Hexagonal Ba3VRu2O9 from first principles

The starting structure is that of Ba3Ru2InO9 (P63/mmc), with In replaced by V.

VASP relaxed the atoms and the lattice in PBE+U, with PBE PAW potentials (O, V_pv, Ru_pv, Ba_sv_GW), a 520 eV cutoff, Gaussian smearing of 0.05 eV, U = 3.25 eV on V d and 5×5×2 k-points along the computed cell's own vectors. r2SCAN was run once at that geometry, with no U, from the same starting spins. The spins are collinear and spin–orbit coupling is left out, so no moment has an orbital part. An atom's moment is the part within a sphere round it, so the atoms' moments needn't add up to the cell's. In a test, such moments on V to Ni lay typically 0.2 to 0.4 μB from measured ordered moments. In a test, a search of spin orders like the one below ended with antiparallel spins for three in four known antiferromagnets, and with parallel ones for seven in eight ferromagnets.

Computing times, on virtual CPUs of a shared Intel Xeon server
Method | k-points | Work | Runs | Total CPU time
PBE+U (VASP) | 5×5×2 | 1 cell of 30 atoms, relaxed | 10 | 19 h
r2SCAN (VASP) | 5×5×2 | 1 cell of 30 atoms, fixed geometry | 1 | 3 h
A total includes any relaxation, mostly from another method's geometry, and further runs for band edges, spin states, other properties or references, whose cells and meshes can differ.

In a metal, r2SCAN tends to overstate moments. The PBE+U formation energy is against the pure elements, each relaxed by the same method but with no U on V. It includes the fitted corrections of Wang et al. (2021) that the Materials Project uses: −0.687 eV for each O and −1.700 eV for each V. In a test on known compounds, such values lay typically 0.05 eV per atom from measured enthalpies, and over 0.18 in one case of ten. It doesn't show whether the crystal is stable against other compounds.

Net spin moment of the 30-atom cell: PBE+U gives 0.00 μB, r2SCAN gives 0.03 μB
Formation energy: PBE+U gives −2.470 eV/atom
Volume: PBE+U gives 13.46 Å³ per atom

In PBE+U the state given has antiparallel spins that cancel, and no gap or one of under 0.1 eV. Its spins started with sizes of 3 μB on V. The crystal was first relaxed from a start with parallel spins, and one other pattern of signs was then tried at that geometry. That lay 48 meV per atom of V below the first state, so it was relaxed in its turn and is the one given. The first had no atom with a moment of 0.1 μB or more, with a net moment of 0.00 μB for this cell. An order that wasn't tried may lie lower. The relaxation kept the symmetry of the atoms and their starting spins. Any distortions of under 0.02 Å were then averaged out. r2SCAN reached another spin state than PBE+U did.

The crystal is hexagonal (P63/mmc). Its 30-atom cell in JSON:
{"lattice_angstrom": [[5.7533, 0.0, 0.0], [-2.8766, 4.9825, 0.0], [0.0, 0.0, 14.0913]], "species": ["O", "O", "O", "O", "O", "O", "O", "O", "O", "O", "O", "O", "O", "O", "O", "O", "O", "O", "V", "V", "Ru", "Ru", "Ru", "Ru", "Ba", "Ba", "Ba", "Ba", "Ba", "Ba"], "fractional": [[0.834, 0.6681, 0.5794], [0.3319, 0.166, 0.5794], [0.834, 0.166, 0.5794], [0.166, 0.834, 0.0794], [0.6681, 0.834, 0.4206], [0.166, 0.3319, 0.0794], [0.6681, 0.834, 0.0794], [0.834, 0.6681, 0.9206], [0.834, 0.166, 0.9206], [0.166, 0.834, 0.4206], [0.166, 0.3319, 0.4206], [0.3319, 0.166, 0.9206], [0.9758, 0.4879, 0.75], [0.4879, 0.9758, 0.25], [0.4879, 0.5121, 0.25], [0.5121, 0.4879, 0.75], [0.5121, 0.0242, 0.75], [0.0242, 0.5121, 0.25], [0.0, 0.0, 0.0], [0.0, 0.0, 0.5], [0.6667, 0.3333, 0.8428], [0.3333, 0.6667, 0.3428], [0.3333, 0.6667, 0.1572], [0.6667, 0.3333, 0.6572], [0.6667, 0.3333, 0.0897], [0.3333, 0.6667, 0.5897], [0.3333, 0.6667, 0.9103], [0.6667, 0.3333, 0.4103], [0.0, 0.0, 0.25], [0.0, 0.0, 0.75]]}

Spin moments in μB, in the same order of atoms:
PBE+U: 0.13 0.13 0.13 −0.13 0.13 −0.13 −0.13 −0.13 −0.13 0.13 0.13 −0.13 0.00 0.00 0.00 0.00 0.00 0.00 1.36 −1.36 −1.12 1.12 −1.12 1.12 0.00 0.00 0.00 0.00 0.00 0.00
r2SCAN: 0.00 0.00 0.00 0.00 0.00 0.00 0.00 0.00 0.00 0.00 0.00 0.00 0.00 0.00 0.00 0.00 0.00 0.00 0.03 −0.01 0.02 −0.02 0.02 −0.02 0.00 0.00 0.00 0.00 0.00 0.00